Trigonal Hf3Co8Cu from first principles

The starting structure is a calculated one from the Alexandria database (agm005984106).

Method
We optimised the atoms and lattice with plane-wave r2SCAN in VASP, keeping the symmetry. For comparison we relaxed it with PBEsol (VASP) and the machine-learned potential MACE-MPA-0.

Computing times, on virtual CPUs of a shared Intel Xeon server
Method | k-points | One run
r2SCAN (VASP) | 8×8×8 | not given
r2SCAN (GPAW) | 8×8×8 | 77 min on 8 CPUs
PBEsol (VASP) | 8×8×8 | not given
rMS-RPBEl (VASP) | 8×8×8 | not given
MACE-MPA-0 | n/a | under 1 s on 1 CPU
PBEsol+DMFT (w2dynamics) | 8×8×8 | not given
One run is the wall time to compute the 12-atom cell from scratch, at fixed geometry with those k-points, plus any analysis of its bands, orbitals and charges, which differs between methods. DMFT's k-points and times are for primitive cells, which can have fewer atoms, and one run covers its bands and all the iterations of its loop.

r2SCAN tends to overstate a metal's moments. Bulk Hf3Co8Cu was computed with parallel spins. At its relaxed geometry under PBEsol, one antiparallel start ends within 15 meV per magnetic atom, so the true order is left open. That test may not hold for r2SCAN, which finds much larger moments.

Structure
The crystal is trigonal (R3m). Its primitive cell in POSCAR format:
Hf3Co8Cu
1.0
-4.807 0 0
2.4035 -4.163 0
2.4035 1.3877 7.831
Co Cu Hf
8 1 3
Direct
0.3637 0.6819 0.0456
0.3635 0.1817 0.5452
0.3646 0.4325 0.7972
0.865 0.4325 0.7972
0.3646 0.9321 0.7972
0.3608 0.9324 0.2932
0.8648 0.9324 0.2932
0.3608 0.4283 0.2932
0.7296 0.3648 0.0945
0.9985 0.9993 0.9978
0.7402 0.8701 0.6103
0.9692 0.4846 0.4537

Properties
Property | Method and value
Formation energy (eV/atom) | r2SCAN gives −0.237, PBEsol gives −0.310, MACE-MPA-0 gives −0.280
Spin moment per atom (μB) | r2SCAN gives 0.80, PBEsol gives 0.42
Volume per atom (Å³) | r2SCAN gives 13.06, PBEsol gives 12.47, MACE-MPA-0 gives 13.15
Bulk modulus (GPa) | MACE-MPA-0 gives 176

It has no band gap in r2SCAN, and the states at the Fermi level are mainly Co d. Dynamical mean-field theory (PBEsol+DMFT in w2dynamics; U = 7.3 eV and J = 0.88 eV on Co d) describes the paramagnet at 600 K. Such results depend on U and J. The paramagnet is a Fermi liquid. It has a mass enhancement of 1.6 and no large unscreened d moment.

Stability
At 0 K, MACE-MPA-0 finds no imaginary vibration in a supercell of 48 atoms.